AgVS3 (R3c)

AgVS3 was built from LiNbS3 (R3c; itself made from NaNbO3 by substitution) by replacing Li by Ag, then replacing Nb by V.

PBEsol: plane-wave DFT, gave the structure
MACE-MPA-0: machine-learned potential, relaxed for itself
r2SCAN: meta-GGA DFT, relaxed for itself

Computing times, on virtual CPUs of a shared Intel Xeon (Granite Rapids) server
Method | k-points | One run
PBEsol | 5×5×5 | 43 s on 1 CPU
r2SCAN | 5×5×5 | 29 s on 1 CPU
MACE-MPA-0 | n/a | under 1 s on 1 CPU
One run is the wall time to compute the 10-atom cell from scratch, at fixed geometry with those k-points, plus any analysis of its bands, orbitals and charges, which differs between methods.

A machine-learned potential finds that this structure, once disturbed, distorts and gains at least 46 meV per atom. The formation energy's elemental references include the S8 molecule.

Property | Method and value
Band gap (eV) | PBEsol gives 0.00, r2SCAN gives 0.17
Formation energy (eV/atom) | PBEsol gives −0.439, MACE-MPA-0 gives −0.373, r2SCAN gives −0.521
Volume per atom (Å³) | PBEsol gives 17.84, MACE-MPA-0 gives 18.72, r2SCAN gives 18.93
Bulk modulus (GPa) | PBEsol gives 76
Highest TO phonon at Γ (cm⁻¹) | PBEsol gives 419, MACE-MPA-0 gives 328

It has no band gap in PBEsol.

At 0 K, PBEsol finds no imaginary vibration at the zone centre, though MACE-MPA-0 finds almost no stiffness against one strain.

data_AgVS3
_symmetry_space_group_name_H-M 'R3c'
_symmetry_Int_Tables_number 161
_cell_length_a 6.177
_cell_length_b 6.177
_cell_length_c 16.196
_cell_angle_alpha 90
_cell_angle_beta 90
_cell_angle_gamma 120
loop_
_atom_site_label
_atom_site_fract_x
_atom_site_fract_y
_atom_site_fract_z
Ag1 0 0 0.2981
S1 0.0427 0.3325 0.0733
V1 0 0 0.0106

V has 6 S at 2.19 to 2.57 Å; Ag has 6 S at 2.51 to 2.62 Å.